Crystal record: K2Rh2Se3S (Cm)

K2Rh2Se3S was built from KRhSe2 (P-3m1) by replacing 25% of the Se by S in an ordered pattern.

Our DFT code relaxed the cell in HSE06, with our DFT code's soft PAW datasets, plane waves to 420 eV, Gaussian smearing of 0.02 eV, and energies, forces and stresses corrected to twice the k-points along each axis by r2SCAN's change. A copy was also relaxed with r2SCAN (our DFT code) and the machine-learned potential PET-OMat-S.

Computing times, on virtual CPUs of a shared AMD EPYC server
Method | k-points | One run
HSE06 (our DFT code) | 4×4×4 | 1.9 min on 2 CPUs
r2SCAN (our DFT code) | 7×7×7 | 3 min on 1 CPU
LAK (VASP) | 7×7×7 | not given
PET-OMat-S | n/a | under 1 s on 1 CPU
PBEsol+DMFT (w2dynamics) | 10×6×10 | not given
One run is the wall time to compute the 8-atom cell from scratch, at fixed geometry with those k-points, plus any analysis of its bands, orbitals and charges, which differs between methods. Semilocal runs correct the energies, forces and stresses of HSE06 (our DFT code) for a coarse k-mesh, and a single run's time leaves them out. DMFT's k-points and times are for primitive cells, which can have fewer atoms, and one run covers its bands and all the iterations of its loop.

The formation energy's elemental references include the S8 molecule. The HSE06 k-mesh is coarse, which can put its gap about 0.05 eV off.

data_K2Rh2Se3S
_symmetry_space_group_name_H-M 'Cm'
_symmetry_Int_Tables_number 8
_cell_length_a 15.834
_cell_length_b 3.772
_cell_length_c 6.53
_cell_angle_alpha 90
_cell_angle_beta 114.3
_cell_angle_gamma 90
loop_
_atom_site_label
_atom_site_fract_x
_atom_site_fract_y
_atom_site_fract_z
K1 0.0005 0 0.0083
K2 0.5059 0 0.4975
S1 0.1691 0 0.5007
Se1 0.6629 0 0.9986
Se2 0.8352 0 0.5018
Se3 0.3306 0 0.9971
Rh1 0.2485 0 0.2529
Rh2 0.7471 0 0.7431

At 0 K, PBEsol in our DFT code finds no imaginary vibration at the zone centre. Its HSE06 energy of mixing from KRhSe2 and KRhS2 in the P-3m1 structure is +8 meV/atom.

Property | HSE06 | r2SCAN | PET-OMat-S
Band gap (eV) | 1.90 | 1.13 | n/a
Formation energy (eV/atom) | −0.931 | −0.885 | −0.721
Volume per atom (Å³) | 22.22 | 22.36 | 22.92
Bulk modulus (GPa) | 62 | 62 | 53
Shear modulus (GPa) | 35 | 34 | 29
Debye temperature from elasticity (K) | 305 | 303 | 283

In HSE06 the gap is indirect. Dynamical mean-field theory (PBEsol+DMFT in w2dynamics; U = 4.5 eV and J = 0.67 eV on Rh d; a static U of 3 eV on S p and 3 eV on Se p) describes the paramagnet at 600 K. Such results depend on U and J, and a gap is typically 0.6 eV off. The paramagnet is an insulator, whose states are 45% Rh d just below the gap and 44% just above. It has a gap of about 1.2 eV and no large unscreened d moment.